Relaxed structures: TiPdAu6

In TiPdAu6, one Pd atom in 4 was replaced by Zn or Cd. All runs used one cell of 32 atoms, in which the atoms and the lattice relaxed.

TiPdAu6 (C2/m), relaxed in HSE06:
{"group": "C2/m", "cell": {"a": 8.983, "b": 4.085, "c": 8.3, "beta": 117.73}, "sites": [["Au", "4i", 0.002, 0.5, 0.2468], ["Au", "4i", 0.2466, 0, 0.371], ["Au", "4i", 0.2488, 0.5, 0.1219], ["Pd", "2c", 0, 0, 0.5], ["Ti", "2a", 0, 0, 0]]}

Zn substituting for Pd in TiPdAu6 (C2/m), 1 in 4, relaxed in r2SCAN:
{"group": "C2/m", "cell": {"a": 16.617, "b": 8.173, "c": 8.974, "beta": 117.75}, "sites": [["Au", "4i", 0.064, 0.5, 0.7539], ["Au", "4i", 0.0648, 0, 0.7523], ["Au", "4i", 0.1257, 0, 0.496], ["Au", "4i", 0.1267, 0.5, 0.497], ["Au", "4i", 0.1888, 0, 0.2524], ["Au", "4i", 0.1889, 0.5, 0.2495], ["Au", "8j", 0.0629, 0.2523, 0.2482], ["Au", "8j", 0.1268, 0.2504, 0.9977], ["Au", "8j", 0.1889, 0.2503, 0.7502], ["Pd", "2a", 0, 0, 0], ["Pd", "4h", 0, 0.2502, 0.5], ["Ti", "4f", 0.25, 0.25, 0.5], ["Ti", "4i", 0.2497, 0, 0.001], ["Zn", "2b", 0, 0.5, 0]]}

Zn substituting for Pd in TiPdAu6 (C2/m), 1 in 4, relaxed in PBEsol:
{"group": "C2/m", "cell": {"a": 16.394, "b": 8.087, "c": 8.926, "beta": 117.47}, "sites": [["Au", "4i", 0.0637, 0.5, 0.7529], ["Au", "4i", 0.0643, 0, 0.7519], ["Au", "4i", 0.1258, 0, 0.4972], ["Au", "4i", 0.1267, 0.5, 0.4974], ["Au", "4i", 0.1886, 0, 0.2522], ["Au", "4i", 0.1888, 0.5, 0.2496], ["Au", "8j", 0.0629, 0.2518, 0.2486], ["Au", "8j", 0.1265, 0.2507, 0.9981], ["Au", "8j", 0.1888, 0.2504, 0.7508], ["Pd", "2a", 0, 0, 0], ["Pd", "4h", 0, 0.2503, 0.5], ["Ti", "4f", 0.25, 0.25, 0.5], ["Ti", "4i", 0.2496, 0, 0.0008], ["Zn", "2b", 0, 0.5, 0]]}

Zn substituting for Pd in TiPdAu6 (C2/m), 1 in 4, relaxed in HSE06:
{"group": "C2/m", "cell": {"a": 16.61, "b": 8.172, "c": 8.971, "beta": 117.7}, "sites": [["Au", "4i", 0.0642, 0.5, 0.7537], ["Au", "4i", 0.0653, 0, 0.7531], ["Au", "4i", 0.1257, 0, 0.4961], ["Au", "4i", 0.1267, 0.5, 0.497], ["Au", "4i", 0.1892, 0, 0.253], ["Au", "4i", 0.1894, 0.5, 0.2508], ["Au", "8j", 0.0631, 0.2517, 0.249], ["Au", "8j", 0.1269, 0.2506, 0.9979], ["Au", "8j", 0.1891, 0.2503, 0.7506], ["Pd", "2a", 0, 0, 0], ["Pd", "4h", 0, 0.25, 0.5], ["Ti", "4f", 0.25, 0.25, 0.5], ["Ti", "4i", 0.2498, 0, 0.0009], ["Zn", "2b", 0, 0.5, 0]]}

Cd substituting for Pd in TiPdAu6 (C2/m), 1 in 4, relaxed in r2SCAN:
{"group": "C2/m", "cell": {"a": 16.679, "b": 8.201, "c": 9.0, "beta": 117.78}, "sites": [["Au", "4i", 0.0652, 0.5, 0.7498], ["Au", "4i", 0.0653, 0, 0.7525], ["Au", "4i", 0.1258, 0, 0.4982], ["Au", "4i", 0.1266, 0.5, 0.4941], ["Au", "4i", 0.1894, 0, 0.2532], ["Au", "4i", 0.191, 0.5, 0.2517], ["Au", "8j", 0.064, 0.2468, 0.2528], ["Au", "8j", 0.1279, 0.2483, 0.9974], ["Au", "8j", 0.1888, 0.2512, 0.7494], ["Cd", "2b", 0, 0.5, 0], ["Pd", "2a", 0, 0, 0], ["Pd", "4h", 0, 0.2497, 0.5], ["Ti", "4f", 0.25, 0.25, 0.5], ["Ti", "4i", 0.2498, 0.5, 0.9995]]}

Cd substituting for Pd in TiPdAu6 (C2/m), 1 in 4, relaxed in PBEsol:
{"group": "C2/m", "cell": {"a": 16.461, "b": 8.113, "c": 8.948, "beta": 117.53}, "sites": [["Au", "4i", 0.0648, 0, 0.7493], ["Au", "4i", 0.0648, 0.5, 0.7518], ["Au", "4i", 0.1258, 0.5, 0.4988], ["Au", "4i", 0.1265, 0, 0.4949], ["Au", "4i", 0.1893, 0.5, 0.2531], ["Au", "4i", 0.1907, 0, 0.2518], ["Au", "8j", 0.0639, 0.253, 0.2525], ["Au", "8j", 0.1277, 0.2518, 0.9978], ["Au", "8j", 0.1887, 0.2489, 0.7499], ["Cd", "2a", 0, 0, 0], ["Pd", "2b", 0, 0.5, 0], ["Pd", "4h", 0, 0.2503, 0.5], ["Ti", "4f", 0.25, 0.25, 0.5], ["Ti", "4i", 0.2498, 0, 0.9996]]}

Cd substituting for Pd in TiPdAu6 (C2/m), 1 in 4, relaxed in HSE06:
{"group": "C2/m", "cell": {"a": 16.674, "b": 8.203, "c": 8.991, "beta": 117.76}, "sites": [["Au", "4i", 0.0654, 0.5, 0.75], ["Au", "4i", 0.0658, 0, 0.7532], ["Au", "4i", 0.1257, 0, 0.4978], ["Au", "4i", 0.1266, 0.5, 0.4943], ["Au", "4i", 0.1899, 0, 0.2537], ["Au", "4i", 0.1914, 0.5, 0.2529], ["Au", "8j", 0.0641, 0.2467, 0.253], ["Au", "8j", 0.1281, 0.2486, 0.9977], ["Au", "8j", 0.1889, 0.251, 0.7496], ["Cd", "2b", 0, 0.5, 0], ["Pd", "2a", 0, 0, 0], ["Pd", "4h", 0, 0.2495, 0.5], ["Ti", "4f", 0.25, 0.25, 0.5], ["Ti", "4i", 0.2497, 0.5, 0.9995]]}
